Relaxed structures: Al2B4N3P3

A uniaxial stress strained Al2B4N3P3 along [100]. Positive strain is tensile. Indices refer to the conventional cell of the ordered crystal (C222). The atoms and the rest of the lattice relaxed, so that the only stress is the imposed one.

Al2B4N3P3 (C222), relaxed in r2SCAN (VASP):
{"group": "C222", "cell": {"a": 4.503, "b": 13.427, "c": 4.058}, "sites": [["Al", "4k", 0.25, 0.25, 0.6329], ["B", "8l", 0.1907, 0.0742, 0.2401], ["N", "2a", 0, 0, 0], ["N", "4h", 0, 0.1365, 0.5], ["P", "2c", 0, 0.5, 0.5], ["P", "4g", 0, 0.3445, 0]]}

Al2B4N3P3 (C222), relaxed in PBEsol (VASP):
{"group": "C222", "cell": {"a": 4.517, "b": 13.399, "c": 4.015}, "sites": [["Al", "4k", 0.25, 0.25, 0.6241], ["B", "8l", 0.1879, 0.0738, 0.2394], ["N", "2a", 0, 0, 0], ["N", "4h", 0, 0.1348, 0.5], ["P", "2c", 0, 0.5, 0.5], ["P", "4g", 0, 0.3448, 0]]}

Al2B4N3P3 (C222), -1.5% uniaxial strain along [100], relaxed in r2SCAN (VASP):
{"group": "C222", "cell": {"a": 4.436, "b": 13.452, "c": 4.09}, "sites": [["Al", "4k", 0.25, 0.25, 0.6384], ["B", "8l", 0.1914, 0.0742, 0.2402], ["N", "2a", 0, 0, 0], ["N", "4h", 0, 0.1369, 0.5], ["P", "2c", 0, 0.5, 0.5], ["P", "4g", 0, 0.345, 0]]}

Al2B4N3P3 (C222), -1.5% uniaxial strain along [100], relaxed in PBEsol (VASP):
{"group": "C222", "cell": {"a": 4.45, "b": 13.425, "c": 4.046}, "sites": [["Al", "4k", 0.25, 0.25, 0.6297], ["B", "8l", 0.1886, 0.0739, 0.2395], ["N", "2a", 0, 0, 0], ["N", "4h", 0, 0.1351, 0.5], ["P", "2c", 0, 0.5, 0.5], ["P", "4g", 0, 0.3452, 0]]}

Al2B4N3P3 (C222), +1.5% uniaxial strain along [100], relaxed in r2SCAN (VASP):
{"group": "C222", "cell": {"a": 4.571, "b": 13.407, "c": 4.029}, "sites": [["Al", "4k", 0.25, 0.25, 0.628], ["B", "8l", 0.1899, 0.0742, 0.2401], ["N", "2a", 0, 0, 0], ["N", "4h", 0, 0.1363, 0.5], ["P", "2c", 0, 0.5, 0.5], ["P", "4g", 0, 0.3441, 0]]}

Al2B4N3P3 (C222), +1.5% uniaxial strain along [100], relaxed in PBEsol (VASP):
{"group": "C222", "cell": {"a": 4.585, "b": 13.375, "c": 3.987}, "sites": [["Al", "4k", 0.25, 0.25, 0.6188], ["B", "8l", 0.1871, 0.0738, 0.2394], ["N", "2a", 0, 0, 0], ["N", "4h", 0, 0.1346, 0.5], ["P", "2c", 0, 0.5, 0.5], ["P", "4g", 0, 0.3444, 0]]}

Al2B4N3P3 (C222), +3% uniaxial strain along [100], relaxed in r2SCAN (VASP):
{"group": "C222", "cell": {"a": 4.638, "b": 13.389, "c": 4.003}, "sites": [["Al", "4k", 0.25, 0.25, 0.6233], ["B", "8l", 0.189, 0.0741, 0.2403], ["N", "2a", 0, 0, 0], ["N", "4h", 0, 0.136, 0.5], ["P", "2c", 0, 0.5, 0.5], ["P", "4g", 0, 0.3437, 0]]}

Al2B4N3P3 (C222), +3% uniaxial strain along [100], relaxed in PBEsol (VASP):
{"group": "C222", "cell": {"a": 4.653, "b": 13.355, "c": 3.961}, "sites": [["Al", "4k", 0.25, 0.25, 0.6138], ["B", "8l", 0.1863, 0.0738, 0.2394], ["N", "2a", 0, 0, 0], ["N", "4h", 0, 0.1344, 0.5], ["P", "2c", 0, 0.5, 0.5], ["P", "4g", 0, 0.344, 0]]}

Al2B4N3P3 (C222), +3% uniaxial strain along [100], other dimensions held, relaxed in r2SCAN (VASP):
{"group": "C222", "cell": {"a": 4.638, "b": 13.427, "c": 4.058}, "sites": [["Al", "4k", 0.25, 0.25, 0.6298], ["B", "8l", 0.1894, 0.0742, 0.2406], ["N", "2a", 0, 0, 0], ["N", "4h", 0, 0.1363, 0.5], ["P", "2c", 0, 0.5, 0.5], ["P", "4g", 0, 0.3441, 0]]}

Al2B4N3P3 (C222), +3% uniaxial strain along [100], other dimensions held, relaxed in PBEsol (VASP):
{"group": "C222", "cell": {"a": 4.653, "b": 13.399, "c": 4.015}, "sites": [["Al", "4k", 0.25, 0.25, 0.6204], ["B", "8l", 0.1864, 0.0738, 0.2399], ["N", "2a", 0, 0, 0], ["N", "4h", 0, 0.1346, 0.5], ["P", "2c", 0, 0.5, 0.5], ["P", "4g", 0, 0.3445, 0]]}
